Relaxed structures: In3Al3N4Sb2

In In3Al3N4Sb2, every In atom was replaced by Ga or As. Each began in the structure of In3Al3N4Sb2, and the atoms and the lattice relaxed within its symmetry.

In3Al3N4Sb2 (P3m1), unstable to distortion according to a learned potential, relaxed in rev-vdW-DF2 (VASP):
{"group": "P3m1", "cell": {"a": 3.215, "c": 23.31}, "sites": [["Al", "1a", 0, 0, 0.4685], ["Al", "1b", "1/3", "2/3", 0.2289], ["Al", "1b", "1/3", "2/3", 0.5762], ["In", "1a", 0, 0, 0.1086], ["In", "1c", "2/3", "1/3", 0.3497], ["In", "1c", "2/3", "1/3", 0.8408], ["N", "1a", 0, 0, 0.2058], ["N", "1a", 0, 0, 0.5509], ["N", "1b", "1/3", "2/3", 0.3099], ["N", "1c", "2/3", "1/3", 0.4448], ["Sb", "1b", "1/3", "2/3", 0.6945], ["Sb", "1c", "2/3", "1/3", 0.9715]]}

Ga3Al3N4Sb2 (P3m1), held on the lattice of In3Al3N4Sb2, relaxed in rev-vdW-DF2 (VASP):
{"group": "P3m1", "cell": {"a": 3.215, "c": 23.31}, "sites": [["Al", "1a", 0, 0, 0.4537], ["Al", "1b", "1/3", "2/3", 0.2332], ["Al", "1b", "1/3", "2/3", 0.562], ["Ga", "1a", 0, 0, 0.1214], ["Ga", "1c", "2/3", "1/3", 0.3436], ["Ga", "1c", "2/3", "1/3", 0.8706], ["N", "1a", 0, 0, 0.2094], ["N", "1a", 0, 0, 0.5362], ["N", "1b", "1/3", "2/3", 0.3153], ["N", "1c", "2/3", "1/3", 0.4291], ["Sb", "1b", "1/3", "2/3", 0.681], ["Sb", "1c", "2/3", "1/3", 0.9945]]}
